Relaxed structures: WSSe

Biaxial strain was applied to a sheet of WSSe in its plane. Positive strain is tensile. Only the atoms relaxed in the strained cells.

A sheet of WSSe, relaxed in r2SCAN (VASP):
3
Lattice="3.2481 0 0 -1.624 2.8129 0 0 0 16.2662" pbc="T T F"
Se 1.624 0.938 6.523
W 0 1.875 8.22
S 1.624 0.938 9.746

A sheet of WSSe, -1.6% biaxial strain in its plane, relaxed in r2SCAN (VASP):
3
Lattice="3.1963 0 0 -1.5981 2.7681 0 0 0 16.2662" pbc="T T F"
Se 1.598 0.923 6.505
W 0 1.845 8.22
S 1.598 0.923 9.765

A sheet of WSSe, -0.8% biaxial strain in its plane, relaxed in r2SCAN (VASP):
3
Lattice="3.2223 0 0 -1.6111 2.7906 0 0 0 16.2662" pbc="T T F"
Se 1.611 0.93 6.514
W 0 1.86 8.22
S 1.611 0.93 9.755

A sheet of WSSe, +0.8% biaxial strain in its plane, relaxed in r2SCAN (VASP):
3
Lattice="3.2743 0 0 -1.6371 2.8356 0 0 0 16.2662" pbc="T T F"
Se 1.637 0.945 6.533
W 0 1.89 8.22
S 1.637 0.945 9.737

A sheet of WSSe, +1.6% biaxial strain in its plane, relaxed in r2SCAN (VASP):
3
Lattice="3.3002 0 0 -1.6501 2.8581 0 0 0 16.2662" pbc="T T F"
Se 1.65 0.953 6.541
W 0 1.905 8.22
S 1.65 0.953 9.729

A sheet of WSSe, +1.6% biaxial strain in its plane, relaxed in LDA (GPAW):
3
Lattice="3.2338 0 0 -1.6169 2.8005 0 0 0 16.2662" pbc="T T F"
Se 1.617 0.934 6.542
W 0 1.867 8.221
S 1.617 0.934 9.727
